VTi3C2N2 (P4/mmm)

VTi3C2N2 was built from HfTi3C2N2 (P4/mmm; itself made from TiN by substitution) by replacing Hf by V.

How was it computed?
Structure relaxed by r2SCAN in our DFT code. Also run on that structure: the hybrid HSE06 (our DFT code). Relaxed separately: PBEsol (our DFT code) and the machine-learned potential SevenNet-0.

Computing times, on virtual CPUs of a shared AMD EPYC server
Method | k-points | One run
r2SCAN (our DFT code) | 9×9×9 | 25 s on 1 CPU
r2SCAN (VASP) | 9×9×9 | not given
PBEsol (our DFT code) | 9×9×9 | 18 s on 1 CPU
MN15-L (VASP) | 9×9×9 | not given
HSE06 (our DFT code) | 7×7×7 | 58 s on 2 CPUs
SevenNet-0 | n/a | under 1 s on 1 CPU
One run is the wall time to compute the 8-atom cell from scratch, at fixed geometry with those k-points, plus any analysis of its bands, orbitals and charges, which differs between methods.

The formation energy's elemental references include diamond-cubic C. HSE06 tends to make a metal's bands too wide and its moments too large, so a GGA is often nearer to measurement. The density of states is a broadened average over interpolated bands, and can be 20% or more from the value at the Fermi level itself.

Where are the atoms?
The crystal is tetragonal, P4/mmm (No. 123), with a = 4.221 Å, c = 4.262 Å. Its sites are C 2e (0, 1/2, 1/2); N 1a (0, 0, 0), 1c (1/2, 1/2, 0); Ti 2f (0, 1/2, 0), 1b (0, 0, 1/2); V 1d (1/2, 1/2, 1/2).

What does the calculation predict?
Property | r2SCAN | HSE06 | PBEsol | SevenNet-0
Formation energy (eV/atom) | −1.376 | n/a | −1.319 | −1.230
Volume per atom (Å³) | 9.50 | n/a | 9.29 | 9.60
Bulk modulus (GPa) | n/a | n/a | 298 | 299
Density of states at E_F (states/eV per atom) | 0.42 | 0.34 | 0.41 | n/a
Shear modulus (GPa) | n/a | n/a | 213 | 147
Debye temperature from elasticity (K) | n/a | n/a | 974 | 819
Highest phonon at Γ (cm⁻¹) | n/a | n/a | 655 | 591

It has no band gap in r2SCAN, and the states at the Fermi level are mainly Ti d and V d. It has none in HSE06 either.

What is known of its stability?
At 0 K, PBEsol finds an imaginary vibration in a supercell of 216 atoms, which may only come from too few k-points.